Crystal record: Zn2NiO3 (P-3m1)

This crystal was built from Mn2FeO3 (P-3m1; itself made from MnO by substitution) by replacing Fe by Ni, then replacing Mn by Zn.

PBE: plane-wave DFT (our DFT code), gave the structure
HSEsol: hybrid DFT (our DFT code), at the PBE geometry
PBE+U: all-electron DFT (FLEUR; U = 4.5 eV on Mn 3d (fully localised limit, J = 0), U = 6.5 eV on Ni 3d (fully localised limit, J = 0)), at the PBE geometry

Computing times, on virtual CPUs of a shared Intel Xeon (Granite Rapids) server
Method | k-points | One run
PBE (our DFT code) | 11×11×2 | 97 s on 1 CPU
PBE+U (FLEUR) | 11×11×2 | not given
r2SCAN (our DFT code) | 11×11×2 | 2.9 min on 1 CPU
HSEsol (our DFT code) | 6×6×1 | 73 s on 4 CPUs
One run is the wall time to compute the 12-atom cell from scratch, at fixed geometry with those k-points, plus any analysis of its bands, orbitals and charges, which differs between methods.

Bulk Zn2NiO3 was computed with one antiparallel order, which can lower its symmetry. At its relaxed geometry under PBE, the parallel order ends within 15 meV per magnetic atom, so the true order is left open.

The crystal is trigonal (P-3m1). Its 12-atom cell in POSCAR format:
Zn2NiO3
1.0
1.5197 -2.6322 0
1.5197 2.6322 0
0 0 14.8117
O Zn Ni
6 4 2
Direct
0.3333 0.6667 0.3308
0.6667 0.3333 0.1692
0 0 0
0.3333 0.6667 0.8308
0.6667 0.3333 0.6692
0 0 0.5
0.6667 0.3333 0.4151
0.3333 0.6667 0.0849
0.6667 0.3333 0.9151
0.3333 0.6667 0.5849
0 0 0.25
0 0 0.75

At 0 K, PBE finds no imaginary vibration at the zone centre.

Property | Method and value
Band gap (eV) | PBE gives 0.56, HSEsol gives 2.70, PBE+U gives 1.34
Formation energy (eV/atom) | PBE gives −1.029
Volume per atom (Å³) | PBE gives 9.87
Bulk modulus (GPa) | PBE gives 173

In PBE the gap is direct; the valence edge is mainly O p and Ni d; the conduction edge is mainly Zn s and O s. r2SCAN in our DFT code disagrees on the formation energy, giving −1.397 eV/atom. The force field rigid-ion Morse disagrees on the volume per atom, giving 9.10 Å³.